Relaxed structures: TiPo

In TiPo, every Po atom was replaced by S, Se, Sb or Te. Each began in the structure of TiPo, and the atoms and the lattice relaxed within its symmetry.

TiPo (P63/mmc), relaxed in optB88-vdW (VASP):
{"group": "P6_3/mmc", "cell": {"a": 3.82, "c": 7.505}, "sites": [["Po", "2c", "1/3", "2/3", 0.25], ["Ti", "2a", 0, 0, 0]]}

TiPo (P63/mmc), relaxed in BEEF-vdW (VASP):
{"group": "P6_3/mmc", "cell": {"a": 3.822, "c": 7.584}, "sites": [["Po", "2c", "1/3", "2/3", 0.25], ["Ti", "2a", 0, 0, 0]]}

TiPo (P63/mmc), relaxed in r2SCAN+SOC (our DFT code):
{"group": "P6_3/mmc", "cell": {"a": 3.814, "c": 7.479}, "sites": [["Po", "2c", "1/3", "2/3", 0.25], ["Ti", "2a", 0, 0, 0]]}

TiSe (P63/mmc), relaxed in BEEF-vdW (VASP):
{"group": "P6_3/mmc", "cell": {"a": 3.43, "c": 6.83}, "sites": [["Se", "2c", "1/3", "2/3", 0.25], ["Ti", "2a", 0, 0, 0]]}

TiSb (P63/mmc), relaxed in BEEF-vdW (VASP):
{"group": "P6_3/mmc", "cell": {"a": 4.076, "c": 6.207}, "sites": [["Sb", "2c", "1/3", "2/3", 0.25], ["Ti", "2a", 0, 0, 0]]}

TiSb (P63/mmc), relaxed in r2SCAN+SOC (our DFT code):
{"group": "P6_3/mmc", "cell": {"a": 4.063, "c": 6.163}, "sites": [["Sb", "2c", "1/3", "2/3", 0.25], ["Ti", "2a", 0, 0, 0]]}

TiSb (P63/mmc), relaxed in HSE06 (our DFT code):
{"group": "P6_3/mmc", "cell": {"a": 4.036, "c": 6.124}, "sites": [["Sb", "2c", "1/3", "2/3", 0.25], ["Ti", "2a", 0, 0, 0]]}

TiTe (P63/mmc), relaxed in optB88-vdW (VASP):
{"group": "P6_3/mmc", "cell": {"a": 3.709, "c": 7.234}, "sites": [["Te", "2c", "1/3", "2/3", 0.25], ["Ti", "2a", 0, 0, 0]]}

TiTe (P63/mmc), relaxed in BEEF-vdW (VASP):
{"group": "P6_3/mmc", "cell": {"a": 3.694, "c": 7.277}, "sites": [["Te", "2c", "1/3", "2/3", 0.25], ["Ti", "2a", 0, 0, 0]]}

TiTe (P63/mmc), relaxed in r2SCAN+SOC (our DFT code):
{"group": "P6_3/mmc", "cell": {"a": 3.702, "c": 7.186}, "sites": [["Te", "2c", "1/3", "2/3", 0.25], ["Ti", "2a", 0, 0, 0]]}

TiSe (P63/mmc), held on the lattice of TiPo, relaxed in r2SCAN (our DFT code):
{"group": "P6_3/mmc", "cell": {"a": 3.824, "c": 7.446}, "sites": [["Se", "2c", "1/3", "2/3", 0.25], ["Ti", "2a", 0, 0, 0]]}

TiSe (P63/mmc), held on the lattice of TiPo, relaxed in PBEsol (our DFT code):
{"group": "P6_3/mmc", "cell": {"a": 3.725, "c": 7.509}, "sites": [["Se", "2c", "1/3", "2/3", 0.25], ["Ti", "2a", 0, 0, 0]]}

TiSe (P63/mmc), held on the lattice of TiPo, relaxed in BEEF-vdW (VASP):
{"group": "P6_3/mmc", "cell": {"a": 3.822, "c": 7.584}, "sites": [["Se", "2c", "1/3", "2/3", 0.25], ["Ti", "2a", 0, 0, 0]]}

TiSe (P63/mmc), held on the lattice of TiPo, relaxed in r2SCAN+SOC (our DFT code):
{"group": "P6_3/mmc", "cell": {"a": 3.813, "c": 7.479}, "sites": [["Se", "2c", "1/3", "2/3", 0.25], ["Ti", "2a", 0, 0, 0]]}

TiSe (P63/mmc), held on the lattice of TiPo, relaxed in HSE06 (our DFT code):
{"group": "P6_3/mmc", "cell": {"a": 3.746, "c": 7.498}, "sites": [["Se", "2c", "1/3", "2/3", 0.25], ["Ti", "2a", 0, 0, 0]]}

TiSe (P63/mmc), held on the lattice of TiPo, relaxed in LDA (CP2K):
{"group": "P6_3/mmc", "cell": {"a": 3.765, "c": 7.311}, "sites": [["Se", "2c", "1/3", "2/3", 0.25], ["Ti", "2a", 0, 0, 0]]}
